Cubic IrMn3F12 from first principles

The starting structure is that of Cu3AsF12 (Im-3m), with Cu replaced by Mn, and As replaced by Ir.

Method
VASP relaxed the atoms and the lattice in PBE+U, with PBE PAW potentials (F, Mn_pv, Ir), a 520 eV cutoff, Gaussian smearing of 0.05 eV, U = 3.9 eV on Mn d and 4×4×4 k-points along the computed cell's own vectors. r2SCAN was run once at that geometry, with no U, from the same starting spins. The spins are collinear and spin–orbit coupling is left out, so no moment has an orbital part. An atom's moment is the part within a sphere round it, so the atoms' moments needn't add up to the cell's. In a test, such moments on V to Ni lay typically 0.2 to 0.4 μB from measured ordered moments. In a test, a search of spin orders like the one below ended with antiparallel spins for three in four known antiferromagnets, and with parallel ones for seven in eight ferromagnets.

Computing times, on virtual CPUs of a shared Intel Xeon server
Method | k-points | Work | Runs | Total CPU time
PBE+U (VASP) | 4×4×4 | 1 cell of 16 atoms, relaxed | 7 | 2.3 h
r2SCAN (VASP) | 4×4×4 | 1 cell of 16 atoms, fixed geometry | 1 | 32 min
A total includes any relaxation, mostly from another method's geometry, and further runs for band edges, spin states, other properties or references, whose cells and meshes can differ.

A machine-learned potential finds that the relaxed structure, once disturbed, distorts and gains about 20 meV per atom or more. In a metal, r2SCAN tends to overstate moments. The PBE+U formation energy is against the pure elements, each relaxed by the same method but with no U on Mn. It includes the fitted corrections of Wang et al. (2021) that the Materials Project uses: −0.462 eV for each F and −1.668 eV for each Mn. In a test on known compounds, such values lay typically 0.05 eV per atom from measured enthalpies, and over 0.18 in one case of ten. It doesn't show whether the crystal is stable against other compounds.

Structure
The crystal is cubic (Im-3m). Its 16-atom cell in JSON:
{"lattice_angstrom": [[-4.0002, 4.0002, 4.0002], [4.0002, -4.0002, 4.0002], [4.0002, 4.0002, -4.0002]], "species": ["F", "F", "F", "F", "F", "F", "F", "F", "F", "F", "F", "F", "Mn", "Mn", "Mn", "Ir"], "fractional": [[0.25, 0.75, 0.5], [0.7584, 0.0, 0.7584], [0.0, 0.7584, 0.7584], [0.0, 0.2416, 0.2416], [0.2416, 0.2416, 0.0], [0.2416, 0.0, 0.2416], [0.7584, 0.7584, 0.0], [0.75, 0.25, 0.5], [0.5, 0.25, 0.75], [0.5, 0.75, 0.25], [0.25, 0.5, 0.75], [0.75, 0.5, 0.25], [0.5, 0.0, 0.5], [0.0, 0.5, 0.5], [0.5, 0.5, 0.0], [0.0, 0.0, 0.0]]}

Spin moments in μB, in the same order of atoms:
PBE+U: −0.02 −0.04 −0.04 −0.04 −0.04 −0.04 −0.04 −0.02 −0.02 −0.02 −0.02 −0.02 4.26 4.26 4.26 −0.73
r2SCAN: 0.01 −0.02 −0.02 −0.02 −0.02 −0.02 −0.02 0.01 0.01 0.01 0.01 0.01 4.13 4.13 4.13 −0.66

Results
Property | Method and value
Net spin moment of the 16-atom cell | PBE+U gives 12.00 μB, r2SCAN gives 12.00 μB
Formation energy | PBE+U gives −2.501 eV/atom
Volume | PBE+U gives 16.00 Å³ per atom

In PBE+U the state given has antiparallel spins that don't cancel, and no gap or one of under 0.1 eV. Its spins started with sizes of 5 μB on Mn and 1 μB on Ir. The crystal was first relaxed from a start with parallel spins, and two other patterns of signs were then tried at that geometry. The lower lay 6 meV per atom of Ir or Mn below the first state, so it was relaxed in its turn and is the one given. The first had parallel spins, with a net moment of 14.52 μB for this cell. So small a difference leaves the true order open. The relaxation kept the symmetry of the atoms and their starting spins. Any distortions of under 0.02 Å were then averaged out.